Relaxed structures: Na9Sb2P

In Na9Sb2P, one Sb atom in 4 was replaced by S, Ge or Te. All runs used one cell of 24 atoms, in which the atoms and the lattice relaxed.

Na9Sb2P (C2/m), relaxed in PBEsol (VASP):
{"group": "C2/m", "cell": {"a": 8.94, "b": 15.57, "c": 5.155, "beta": 125.2}, "sites": [["Na", "2b", 0, 0.5, 0], ["Na", "4g", 0, 0.1939, 0], ["Na", "4i", 0.2194, 0, 0.2194], ["Na", "8j", 0.2309, 0.1525, 0.7309], ["P", "2c", 0, 0, 0.5], ["Sb", "4h", 0, 0.3344, 0.5]]}

S substituting for Sb in Na9Sb2P (C2/m), 1 in 4, relaxed in PBEsol (VASP):
24
Lattice="7.764 -3.6241 2.6388 2.6387 3.5909 7.717 -7.7749 -3.6934 2.5735" pbc="T T T"
Na 5.1 -2.158 2.493
Sb -2.613 -3.695 2.613
Na 0.044 -1.868 2.621
P 2.551 -3.695 2.651
Na 2.261 -1.824 4.865
S 0.115 -7.14 5.087
Na 2.546 -5.461 5.068
Na -2.243 -1.643 5.059
P 0.074 0.034 5.104
Na 7.841 -2.221 5.21
Sb 5.19 -0.032 5.189
Na -4.648 -3.323 5.306
Na -0.195 -4.003 5.427
Na 4.793 -3.363 5.38
Na 2.307 1.827 5.401
Na 0.068 -1.572 7.47
Na 2.938 -0.448 7.648
Na -0.015 1.769 7.705
Sb 2.6 -3.695 7.779
Na -2.808 -0.384 7.931
Na 5.55 -1.875 8.082
Na 5.081 1.81 8.086
Na -0.04 -3.448 9.738
Na 2.735 -1.817 10.41

Ge substituting for Sb in Na9Sb2P (C2/m), 1 in 4, spin-polarized, relaxed in PBEsol (VASP):
24
Lattice="7.7426 -3.6085 2.6393 2.6394 3.6104 7.7452 -7.7434 -3.6718 2.5525" pbc="T T T"
Ge -0.003 -0.004 0.003
Sb -2.575 -3.641 2.575
P 2.569 -3.645 2.622
Na 5.022 -2.021 2.586
Na 0.149 -1.788 2.687
Na 2.546 -5.361 5.027
Na 2.419 -1.82 5.007
Na -4.871 -3.378 5.051
Na -2.331 -1.671 5.139
Na 5.101 -3.617 5.207
P 0.042 -0.002 5.151
Sb 5.185 -0.007 5.198
Na -0.182 -3.933 5.346
Na 7.776 -2.019 5.342
Na 2.395 1.723 5.253
Na 0.054 -1.671 7.523
Na -0.043 1.816 7.592
Sb 2.622 -3.632 7.761
Na 2.67 -0.073 7.788
Na -2.724 -0.299 7.944
Na 5.382 -1.828 7.959
Na 5.149 1.724 8.01
Na 0.161 -3.405 10.044
Na 2.805 -1.752 10.389

Te substituting for Sb in Na9Sb2P (C2/m), 1 in 4, spin-polarized, relaxed in PBEsol (VASP):
24
Lattice="7.825 -3.6521 2.6601 2.6601 3.6503 7.8225 -7.8193 -3.699 2.5768" pbc="T T T"
Sb -2.615 -3.698 2.615
P 2.594 -3.69 2.648
Na 4.994 -2.023 2.623
Na 0.098 -1.869 2.73
Na 2.672 -5.365 5.032
Na 2.355 -1.842 4.952
Na -4.842 -3.355 5.089
Te 0.02 -7.331 5.223
Na -2.323 -1.691 5.162
P 0.034 -0.008 5.207
Na 2.381 1.68 5.244
Sb 5.223 -0.029 5.261
Na 5.039 -3.446 5.444
Na -0.186 -3.94 5.474
Na 7.86 -2.026 5.483
Na 0.045 -1.642 7.598
Na 2.807 -0.288 7.678
Na -0.076 1.79 7.73
Sb 2.642 -3.678 7.842
Na -2.77 -0.352 7.965
Na 5.529 -1.838 8.132
Na 5.246 1.674 8.105
Na 0.164 -3.372 10.071
Na 2.84 -1.671 10.424
